Relaxed structures: TaNb3C4

One point defect at a time was put into TaNb3C4: Nb vacancy; Ta vacancy. The perfect cell has 32 atoms. Its lattice was held, and the atoms relaxed.

A neutral Nb vacancy in TaNb3C4 (Pm-3m), 32-atom cell, relaxed in PBE (VASP):
{"group": "I4/mmm", "cell": {"a": 8.963, "c": 8.963}, "sites": [["C", "4d", 0, 0.5, 0.25], ["C", "4e", 0, 0, 0.2512], ["C", "8f", 0.25, 0.25, 0.25], ["C", "8i", 0, 0.2515, 0], ["C", "8j", 0, 0.2503, 0.5], ["Nb", "2b", 0, 0, 0.5], ["Nb", "4c", 0, 0.5, 0], ["Nb", "16n", 0, 0.2446, 0.245], ["Ta", "8h", 0.2461, 0.2461, 0]]}

A neutral Ta vacancy in TaNb3C4 (Pm-3m), 32-atom cell, relaxed in PBE (VASP):
{"group": "Im-3m", "cell": {"a": 8.963}, "sites": [["C", "8c", 0.25, 0.25, 0.25], ["C", "12d", 0, 0.25, 0.5], ["C", "12e", 0, 0, 0.2528], ["Nb", "24h", 0, 0.2446, 0.2446], ["Ta", "6b", 0, 0, 0.5]]}
